Computed properties of La3TiBi2O9 (Cmmm)

This crystal was built from La3TiAl2O9 (Cmmm; itself made from LaAlO3 by substitution) by replacing Al by Bi.

VASP relaxed the cell in r2SCAN, with PBE PAW potentials (O, Ti_sv, La, Bi_d), a 520 eV cutoff, Gaussian smearing of 0.1 eV. That geometry also served for LDA (GPAW). A copy was also relaxed with PBEsol (VASP) and the machine-learned potential MACE-MPA-0.

Computing times, on virtual CPUs of a shared Intel Xeon server
Method | k-points | One run
r2SCAN (VASP) | 6×6×8 | not given
r2SCAN (GPAW) | 6×6×8 | 2.8 h on 8 CPUs
PBEsol (VASP) | 6×6×8 | not given
LDA (GPAW) | 6×6×8 | 64 min on 8 CPUs
LAK (VASP) | 6×6×8 | not given
MACE-MPA-0 | n/a | under 1 s on 1 CPU
One run is the wall time to compute the 15-atom cell from scratch, at fixed geometry with those k-points, plus any analysis of its bands, orbitals and charges, which differs between methods.

A machine-learned potential finds that this structure, once disturbed, distorts and gains at least 420 meV per atom. The density of states is a broadened average over interpolated bands, and can be 20% or more from the value at the Fermi level itself.

The crystal is orthorhombic (Cmmm). Its primitive cell in POSCAR format:
La3TiBi2O9
1.0
7.3129 5.8616 0
-9.3672 0.302 0
0 0 3.9901
O Bi Ti La
9 2 1 3
Direct
0.7888 0.2112 0.5
0 0.5 0
0.5 0 0
0.2112 0.7888 0.5
0.3769 0.2147 0
0.7853 0.6231 0
0.5 0.5 0.5
0.6231 0.7853 0
0.2147 0.3769 0
0.8335 0.1665 0
0.1665 0.8335 0
0.5 0.5 0
0.6596 0.3404 0.5
0 0 0.5
0.3404 0.6596 0.5

Property | r2SCAN | PBEsol | MACE-MPA-0 | LDA
Formation energy (eV/atom) | −2.424 | −2.271 | −2.338 | n/a
Volume per atom (Å³) | 15.19 | 14.90 | 15.58 | n/a
Density of states within 0.4 eV of E_F (states/eV per atom) | 0.51 | 0.64 | n/a | 0.88

It has no band gap in r2SCAN, and the states at the Fermi level are mainly La f and La d.

At 0 K, MACE-MPA-0 finds it unstable, with imaginary vibration at the zone centre (down to 232i cm⁻¹).